Relaxed structures: Pb2SnTiO6

Shear strain was applied to Pb2SnTiO6 between [100] and [010]. The strain is the decrease of the right angle between them, in hundredths of a radian. Indices refer to the conventional cell of the ordered crystal (Pmm2). On the tetragonal axes of the simpler crystal in which Ti and Sn aren't told apart, [010] is of the type <100> and [100] is of the type <100>. Only the atoms relaxed in the strained cells.

Pb2SnTiO6 (Pmm2), +2.25% shear strain between [100] and [010], relaxed in PBE (VASP):
{"group": "P2", "cell": {"a": 3.875, "b": 4.959, "c": 7.747, "beta": 91.29}, "sites": [["O", "1a", 0, 0.5745, 0], ["O", "1b", 0, 0.591, 0.5], ["O", "1c", 0.5, 0.1133, 0], ["O", "1d", 0.5, 0.0536, 0.5], ["O", "2e", 0.4995, 0.5812, 0.7546], ["Pb", "2e", 0.0007, 0.903, 0.2488], ["Sn", "1d", 0.5, 0.4499, 0.5], ["Ti", "1c", 0.5, 0.4632, 0]]}

Pb2SnTiO6 (Pmm2), +4.5% shear strain between [100] and [010], relaxed in PBE (VASP):
{"group": "P2", "cell": {"a": 3.876, "b": 4.959, "c": 7.749, "beta": 92.58}, "sites": [["O", "1a", 0, 0.5742, 0], ["O", "1b", 0, 0.5912, 0.5], ["O", "1c", 0.5, 0.1132, 0], ["O", "1d", 0.5, 0.0538, 0.5], ["O", "2e", 0.499, 0.5811, 0.7547], ["Pb", "2e", 0.0014, 0.9031, 0.2488], ["Sn", "1d", 0.5, 0.45, 0.5], ["Ti", "1c", 0.5, 0.4632, 0]]}

Pb2SnTiO6 (Pmm2), +6.75% shear strain between [100] and [010], relaxed in PBE (VASP):
{"group": "P2", "cell": {"a": 3.877, "b": 4.959, "c": 7.751, "beta": 93.87}, "sites": [["O", "1a", 0, 0.5736, 0], ["O", "1b", 0, 0.5915, 0.5], ["O", "1c", 0.5, 0.113, 0], ["O", "1d", 0.5, 0.054, 0.5], ["O", "2e", 0.4984, 0.581, 0.7547], ["Pb", "2e", 0.002, 0.9033, 0.2486], ["Sn", "1d", 0.5, 0.4503, 0.5], ["Ti", "1c", 0.5, 0.4631, 0]]}
